Relaxed structures: W2Mo2S5Se3

In W2Mo2S5Se3, every Mo atom was replaced by Zr, Ta or Re. Each began in the structure of W2Mo2S5Se3, and the atoms and the lattice relaxed within its symmetry.

W2Zr2S5Se3 (P3m1), held on the lattice of W2Mo2S5Se3, relaxed in PBE+D3(BJ) (GPAW):
{"group": "P3m1", "cell": {"a": 3.197, "c": 24.667}, "sites": [["S", "1a", 0, 0, 0.4397], ["S", "1a", 0, 0, 0.8085], ["S", "1a", 0, 0, 0.9442], ["S", "1c", "2/3", "1/3", 0.0569], ["S", "1c", "2/3", "1/3", 0.1926], ["Se", "1a", 0, 0, 0.3073], ["Se", "1c", "2/3", "1/3", 0.5548], ["Se", "1c", "2/3", "1/3", 0.6937], ["W", "1a", 0, 0, 0.6241], ["W", "1c", "2/3", "1/3", 0.3773], ["Zr", "1a", 0, 0, 0.1243], ["Zr", "1c", "2/3", "1/3", 0.8766]]}
